Relaxed structures from a DFT study of interstitial Ag in Ge (Fd-3m)

They can include metastable forms and reference structures, such as a clean host or a free molecule. Learned potentials proposed many of the starting structures, and made any amorphous part.

A periodic cell (AgGe54, charge +1), relaxed in r2SCAN:
55
Lattice="8.5147 -8.5147 0 8.5147 0 8.5147 0 -8.5147 8.5147" pbc="T T T"
Ge 7.801 -6.384 2.131
Ge 4.969 -3.55 2.131
Ge 2.066 -0.768 2.055
Ge 9.224 -10.643 3.573
Ge 6.385 -7.805 3.551
Ge 3.552 -4.968 3.552
Ge 7.799 -9.221 4.964
Ge 4.968 -6.388 4.96
Ge 10.588 -6.4 4.961
Ge 2.134 -3.554 4.962
Ge 7.799 -3.553 4.964
Ge 4.953 -0.762 4.96
Ge 9.238 -13.467 6.406
Ge 12.046 -10.656 6.406
Ge 6.403 -10.633 6.406
Ge 3.552 -7.805 6.387
Ge 9.212 -7.823 6.408
Ge 6.385 -4.971 6.388
Ge 7.813 -12.058 7.808
Ge 4.97 -9.218 7.797
Ge 10.637 -9.232 7.809
Ge 2.138 -6.386 7.795
Ge 7.796 -6.391 7.798
Ge 4.963 -3.558 7.796
Ge 10.599 -3.506 7.841
Ge 7.843 -0.748 7.837
Ge 13.48 -6.385 7.862
Ge 9.217 -16.296 9.219
Ge 6.401 -13.466 9.242
Ge 12.053 -13.474 9.224
Ge 3.57 -10.649 9.221
Ge 9.225 -10.646 9.238
Ge 14.875 -10.635 9.218
Ge 6.396 -7.817 9.226
Ge 12.048 -7.82 9.242
Ge 9.23 -4.991 9.221
Ge 10.641 -12.065 10.639
Ge 7.808 -9.228 10.64
Ge 13.477 -9.222 10.647
Ge 4.968 -6.388 10.599
Ge 10.648 -6.388 10.646
Ge 7.864 -3.485 10.568
Ge 11.975 -16.409 11.99
Ge 14.993 -13.396 11.989
Ge 9.216 -13.472 12.06
Ge 6.396 -10.65 12.059
Ge 12.052 -10.64 12.058
Ge 9.234 -7.816 12.057
Ag 13.472 -14.892 13.451
Ge 13.494 -12.014 13.476
Ge 10.649 -9.221 13.477
Ge 7.86 -6.375 13.474
Ge 9.223 -10.642 14.884
Ge 14.958 -16.375 14.971
Ge 11.999 -13.422 14.98

A periodic cell (AgGe54, charge +1), relaxed in r2SCAN with forces of up to 0.15 eV/Å left:
55
Lattice="8.5147 -8.5147 0 8.5147 0 8.5147 0 -8.5147 8.5147" pbc="T T T"
Ge 7.785 -6.403 2.1
Ge 4.946 -3.569 2.116
Ge 2.104 -0.719 2.097
Ge 9.231 -10.669 3.526
Ge 6.37 -7.809 3.532
Ge 3.538 -4.983 3.548
Ge 7.806 -9.241 4.899
Ge 10.679 -6.312 4.864
Ge 2.121 -3.564 4.948
Ge 4.948 -0.713 4.948
Ge 4.957 -6.401 4.95
Ge 7.781 -3.55 4.952
Ge 6.29 -10.762 6.283
Ge 9.318 -7.724 6.29
Ge 9.221 -13.508 6.359
Ge 12.057 -10.658 6.363
Ge 3.528 -7.812 6.364
Ge 6.363 -4.969 6.369
Ag 7.669 -9.113 7.704
Ge 7.77 -12.131 7.762
Ge 4.894 -9.254 7.788
Ge 10.68 -9.21 7.768
Ge 2.109 -6.406 7.781
Ge 13.466 -6.399 7.782
Ge 7.805 -6.336 7.791
Ge 10.616 -3.552 7.786
Ge 4.957 -3.547 7.782
Ge 7.785 -0.717 7.779
Ge 9.204 -16.331 9.206
Ge 6.355 -13.503 9.222
Ge 12.01 -13.455 9.181
Ge 3.518 -10.676 9.232
Ge 9.211 -10.659 9.223
Ge 14.888 -10.648 9.209
Ge 12.058 -7.798 9.228
Ge 9.227 -4.962 9.235
Ge 6.275 -7.724 9.32
Ge 10.614 -12.06 10.621
Ge 13.476 -9.227 10.616
Ge 10.634 -6.39 10.633
Ge 7.79 -3.547 10.618
Ge 7.756 -9.209 10.679
Ge 4.863 -6.315 10.666
Ge 12.038 -16.345 12.041
Ge 9.178 -13.463 12.023
Ge 14.897 -13.487 12.04
Ge 12.021 -10.623 12.022
Ge 6.349 -10.664 12.064
Ge 9.214 -7.798 12.061
Ge 13.381 -12.125 13.381
Ge 10.617 -9.23 13.464
Ge 7.781 -6.396 13.462
Ge 14.882 -16.327 14.886
Ge 12.042 -13.487 14.91
Ge 9.203 -10.65 14.888

A periodic cell (AgGe128, charge +1), relaxed in r2SCAN:
129
Lattice="11.353 -11.353 0 11.353 0 11.353 0 -11.353 11.353" pbc="T T T"
Ge 10.643 -9.223 2.134
Ge 7.806 -6.386 2.136
Ge 4.959 -3.548 2.13
Ge 2.13 -0.717 2.131
Ge 9.222 -10.642 3.547
Ge 6.386 -7.806 3.549
Ge 12.057 -13.477 3.552
Ge 3.551 -4.971 3.552
Ge 4.902 -0.773 4.899
Ge 10.639 -12.06 4.97
Ge 7.805 -9.225 4.97
Ge 13.475 -9.221 4.971
Ge 4.97 -6.388 4.97
Ge 10.64 -6.389 4.972
Ge 7.808 -3.554 4.97
Ge 2.128 -3.548 4.959
Ge 12.077 -16.304 6.393
Ge 9.224 -13.48 6.388
Ge 14.884 -13.497 6.394
Ge 6.386 -10.642 6.39
Ge 12.06 -10.643 6.388
Ge 3.549 -7.804 6.387
Ge 9.222 -7.807 6.391
Ge 6.386 -4.967 6.388
Ge 10.645 -14.897 7.808
Ge 7.806 -12.062 7.808
Ge 13.477 -12.064 7.808
Ge 4.967 -9.224 7.808
Ge 10.643 -9.226 7.809
Ge 16.264 -9.228 7.807
Ge 2.134 -6.384 7.807
Ge 7.804 -6.387 7.809
Ge 13.475 -6.387 7.807
Ge 4.965 -3.554 7.808
Ge 10.643 -3.554 7.807
Ge 7.801 -0.763 7.808
Ge 12.075 -19.141 9.239
Ge 9.241 -16.308 9.241
Ge 14.9 -16.319 9.227
Ge 6.388 -13.482 9.227
Ge 12.062 -13.482 9.227
Ge 17.722 -13.494 9.24
Ge 14.888 -10.659 9.241
Ge 3.546 -10.641 9.226
Ge 9.224 -10.644 9.226
Ge 6.385 -7.806 9.226
Ge 12.062 -7.807 9.227
Ge 9.221 -4.966 9.226
Ge 7.808 -14.898 10.648
Ge 13.482 -14.901 10.646
Ge 4.97 -12.06 10.641
Ge 10.643 -12.064 10.646
Ge 2.132 -9.223 10.647
Ge 7.805 -9.226 10.644
Ge 13.478 -9.227 10.648
Ge 4.967 -6.387 10.645
Ge 10.639 -6.39 10.641
Ge 7.804 -3.551 10.648
Ge 10.655 -17.729 10.656
Ge 16.309 -12.074 10.656
Ge 19.157 -9.224 10.701
Ge 16.258 -6.324 10.704
Ge 13.481 -3.548 10.65
Ge 10.703 -0.769 10.703
Ge 12.077 -21.988 12.079
Ge 14.9 -19.156 12.064
Ge 9.238 -19.142 12.075
Ge 6.394 -16.305 12.079
Ge 12.07 -16.313 12.075
Ge 17.736 -16.32 12.063
Ge 3.55 -13.477 12.058
Ge 9.226 -13.482 12.065
Ge 14.893 -13.488 12.075
Ge 20.569 -13.495 12.079
Ge 17.722 -10.657 12.075
Ge 6.388 -10.644 12.062
Ge 12.061 -10.644 12.064
Ge 9.223 -7.806 12.061
Ge 14.886 -7.814 12.079
Ge 12.057 -4.971 12.058
Ge 13.483 -17.742 13.489
Ge 10.643 -14.901 13.489
Ge 16.322 -14.904 13.488
Ge 7.809 -12.063 13.479
Ge 13.479 -12.061 13.488
Ge 19.156 -12.063 13.487
Ge 4.969 -9.223 13.477
Ge 10.642 -9.227 13.478
Ge 16.319 -9.226 13.489
Ge 7.803 -6.387 13.477
Ge 13.482 -6.379 13.482
Ge 10.651 -3.549 13.483
Ge 14.882 -21.981 14.885
Ge 12.059 -19.157 14.903
Ge 17.724 -19.143 14.892
Ge 9.224 -16.321 14.904
Ge 14.893 -16.312 14.902
Ge 20.562 -16.301 14.884
Ge 6.398 -13.498 14.885
Ge 12.07 -13.489 14.902
Ge 17.737 -13.48 14.903
Ge 9.239 -10.658 14.893
Ge 14.901 -10.644 14.903
Ge 12.079 -7.817 14.884
Ge 16.312 -17.732 16.316
Ge 13.481 -14.902 16.333
Ge 19.155 -14.895 16.324
Ge 10.652 -12.072 16.317
Ge 16.321 -12.061 16.324
Ge 7.805 -9.225 16.269
Ge 13.488 -9.226 16.323
Ge 10.706 -6.322 16.251
Ge 17.654 -22.081 17.662
Ge 14.889 -19.143 17.728
Ge 20.663 -19.074 17.66
Ge 12.058 -16.323 17.741
Ge 17.724 -16.31 17.728
Ge 9.236 -13.492 17.728
Ge 14.902 -13.479 17.742
Ge 12.073 -10.656 17.727
Ag 19.152 -20.57 19.133
Ge 19.163 -17.685 19.161
Ge 16.321 -14.895 19.16
Ge 13.486 -12.062 19.16
Ge 10.698 -9.221 19.16
Ge 14.885 -16.304 20.565
Ge 12.076 -13.496 20.567
Ge 20.648 -22.067 20.655
Ge 17.663 -19.084 20.657

A periodic cell (AgGe54, charge +1), relaxed in HSE06:
55
Lattice="8.5147 -8.5147 0 8.5147 0 8.5147 0 -8.5147 8.5147" pbc="T T T"
Ge 7.801 -6.384 2.131
Ge 4.969 -3.55 2.131
Ge 2.066 -0.768 2.055
Ge 9.224 -10.643 3.573
Ge 6.385 -7.805 3.551
Ge 3.552 -4.968 3.552
Ge 7.799 -9.221 4.964
Ge 4.968 -6.388 4.96
Ge 10.588 -6.4 4.961
Ge 2.134 -3.554 4.962
Ge 7.799 -3.553 4.964
Ge 4.953 -0.762 4.96
Ge 9.238 -13.467 6.406
Ge 12.046 -10.656 6.406
Ge 6.403 -10.633 6.406
Ge 3.552 -7.805 6.387
Ge 9.212 -7.823 6.408
Ge 6.385 -4.971 6.388
Ge 7.813 -12.058 7.808
Ge 4.97 -9.218 7.797
Ge 10.637 -9.232 7.809
Ge 2.138 -6.386 7.795
Ge 7.796 -6.391 7.798
Ge 4.963 -3.558 7.796
Ge 10.599 -3.506 7.841
Ge 7.843 -0.748 7.837
Ge 13.48 -6.385 7.862
Ge 9.217 -16.296 9.219
Ge 6.401 -13.466 9.242
Ge 12.053 -13.474 9.224
Ge 3.57 -10.649 9.221
Ge 9.225 -10.646 9.238
Ge 14.875 -10.635 9.218
Ge 6.396 -7.817 9.226
Ge 12.048 -7.82 9.242
Ge 9.23 -4.991 9.221
Ge 10.641 -12.065 10.639
Ge 7.808 -9.228 10.64
Ge 13.477 -9.222 10.647
Ge 4.968 -6.388 10.599
Ge 10.648 -6.388 10.646
Ge 7.864 -3.485 10.568
Ge 11.975 -16.409 11.99
Ge 14.993 -13.396 11.989
Ge 9.216 -13.472 12.06
Ge 6.396 -10.65 12.059
Ge 12.052 -10.64 12.058
Ge 9.234 -7.816 12.057
Ag 13.472 -14.892 13.451
Ge 13.494 -12.014 13.476
Ge 10.649 -9.221 13.477
Ge 7.86 -6.375 13.474
Ge 9.223 -10.642 14.884
Ge 14.958 -16.375 14.971
Ge 11.999 -13.422 14.98

A periodic cell (AgGe54, net moment 1 μB), relaxed in HSE06:
55
Lattice="8.5147 -8.5147 0 8.5147 0 8.5147 0 -8.5147 8.5147" pbc="T T T"
Ge 7.801 -6.385 2.124
Ge 4.968 -3.549 2.124
Ge 2.061 -0.776 2.05
Ge 6.384 -7.806 3.55
Ge 3.548 -4.969 3.549
Ge 9.223 -10.645 3.582
Ge 7.799 -9.221 4.969
Ge 4.967 -6.387 4.962
Ge 10.609 -6.397 4.96
Ge 2.133 -3.554 4.968
Ge 7.806 -3.548 4.964
Ge 4.96 -0.744 4.96
Ge 9.23 -13.477 6.402
Ge 12.057 -10.653 6.4
Ge 6.39 -10.639 6.403
Ge 3.547 -7.805 6.392
Ge 9.217 -7.815 6.401
Ge 6.387 -4.968 6.391
Ge 7.807 -12.061 7.808
Ge 4.968 -9.22 7.803
Ge 10.645 -9.226 7.805
Ge 2.133 -6.385 7.803
Ge 7.804 -6.387 7.801
Ge 13.48 -6.386 7.804
Ge 4.968 -3.552 7.802
Ge 10.578 -3.472 7.837
Ge 7.871 -0.772 7.834
Ge 9.216 -16.308 9.221
Ge 6.385 -13.482 9.229
Ge 12.056 -13.475 9.227
Ge 3.559 -10.648 9.224
Ge 9.228 -10.644 9.232
Ge 14.888 -10.635 9.223
Ge 6.396 -7.814 9.227
Ge 12.065 -7.805 9.23
Ge 9.233 -4.98 9.222
Ge 10.643 -12.06 10.644
Ge 7.812 -9.227 10.643
Ge 13.479 -9.224 10.636
Ge 4.968 -6.389 10.605
Ge 10.647 -6.388 10.634
Ge 7.869 -3.483 10.568
Ge 11.963 -16.422 11.99
Ge 14.995 -13.389 11.991
Ge 9.218 -13.479 12.063
Ge 6.392 -10.65 12.063
Ge 12.059 -10.636 12.068
Ge 9.235 -7.808 12.065
Ag 13.47 -14.897 13.446
Ge 13.484 -12.031 13.48
Ge 10.645 -9.223 13.477
Ge 7.84 -6.382 13.474
Ge 9.224 -10.64 14.9
Ge 14.962 -16.387 14.994
Ge 11.983 -13.423 15.002

A periodic cell (AgGe54, charge +1), relaxed in DD-RSH-CAM:
55
Lattice="8.5147 -8.5147 0 8.5147 0 8.5147 0 -8.5147 8.5147" pbc="T T T"
Ge 2.056 -0.781 2.048
Ge 7.799 -6.382 2.134
Ge 4.972 -3.552 2.134
Ge 9.225 -10.644 3.589
Ge 6.382 -7.802 3.552
Ge 3.553 -4.971 3.552
Ge 7.793 -9.215 4.966
Ge 4.967 -6.386 4.959
Ge 10.592 -6.405 4.963
Ge 2.14 -3.559 4.966
Ge 7.797 -3.556 4.958
Ge 4.948 -0.757 4.962
Ge 9.237 -13.466 6.408
Ge 12.046 -10.655 6.409
Ge 6.403 -10.634 6.409
Ge 3.553 -7.802 6.383
Ge 9.212 -7.825 6.411
Ge 6.382 -4.971 6.384
Ge 7.811 -12.059 7.809
Ge 4.972 -9.212 7.792
Ge 10.638 -9.232 7.81
Ge 2.143 -6.382 7.792
Ge 7.791 -6.392 7.793
Ge 4.961 -3.563 7.793
Ge 10.591 -3.499 7.846
Ge 7.849 -0.755 7.843
Ge 13.479 -6.386 7.857
Ge 9.218 -16.287 9.219
Ge 6.399 -13.468 9.241
Ge 12.053 -13.473 9.229
Ge 3.579 -10.649 9.22
Ge 9.224 -10.646 9.24
Ge 14.866 -10.637 9.219
Ge 6.397 -7.818 9.227
Ge 12.048 -7.82 9.241
Ge 9.229 -5.001 9.221
Ge 10.642 -12.064 10.643
Ge 7.807 -9.227 10.643
Ge 13.475 -9.22 10.649
Ge 4.969 -6.388 10.599
Ge 10.649 -6.392 10.649
Ge 7.878 -3.473 10.56
Ge 11.966 -16.416 11.98
Ge 15 -13.386 11.978
Ge 9.22 -13.475 12.062
Ge 6.393 -10.646 12.063
Ge 12.057 -10.644 12.062
Ge 9.231 -7.815 12.062
Ag 13.475 -14.892 13.442
Ge 13.5 -12.017 13.477
Ge 10.654 -9.219 13.473
Ge 7.856 -6.369 13.473
Ge 9.222 -10.642 14.875
Ge 14.963 -16.379 14.975
Ge 11.994 -13.418 14.982

A periodic cell (AgGe54, net moment 1 μB), relaxed in DD-RSH-CAM:
55
Lattice="8.5147 -8.5147 0 8.5147 0 8.5147 0 -8.5147 8.5147" pbc="T T T"
Ge 2.054 -0.783 2.046
Ge 7.8 -6.385 2.125
Ge 4.969 -3.551 2.125
Ge 6.383 -7.805 3.55
Ge 3.549 -4.97 3.549
Ge 9.223 -10.645 3.591
Ge 7.796 -9.22 4.97
Ge 4.966 -6.387 4.96
Ge 10.608 -6.398 4.958
Ge 2.135 -3.556 4.97
Ge 7.805 -3.549 4.962
Ge 4.96 -0.746 4.959
Ge 9.229 -13.477 6.403
Ge 12.057 -10.653 6.401
Ge 6.39 -10.639 6.404
Ge 3.548 -7.804 6.391
Ge 9.217 -7.815 6.402
Ge 6.387 -4.969 6.389
Ge 7.806 -12.061 7.808
Ge 4.969 -9.219 7.801
Ge 10.645 -9.226 7.805
Ge 2.134 -6.384 7.8
Ge 7.803 -6.388 7.798
Ge 13.48 -6.386 7.808
Ge 4.968 -3.554 7.8
Ge 10.575 -3.472 7.842
Ge 7.871 -0.775 7.839
Ge 9.216 -16.302 9.222
Ge 6.385 -13.482 9.232
Ge 12.056 -13.475 9.227
Ge 3.564 -10.648 9.225
Ge 9.228 -10.644 9.233
Ge 14.881 -10.635 9.226
Ge 6.397 -7.814 9.226
Ge 12.064 -7.806 9.232
Ge 9.233 -4.987 9.224
Ge 10.643 -12.059 10.645
Ge 7.812 -9.227 10.643
Ge 13.477 -9.222 10.638
Ge 4.968 -6.389 10.603
Ge 10.649 -6.39 10.635
Ge 7.876 -3.476 10.563
Ge 11.961 -16.424 11.985
Ge 14.999 -13.385 11.986
Ge 9.218 -13.479 12.064
Ge 6.393 -10.65 12.064
Ge 12.059 -10.635 12.069
Ge 9.236 -7.808 12.065
Ag 13.471 -14.897 13.445
Ge 13.484 -12.029 13.478
Ge 10.646 -9.222 13.475
Ge 7.841 -6.381 13.471
Ge 9.224 -10.639 14.896
Ge 14.966 -16.388 14.994
Ge 11.982 -13.419 15.002
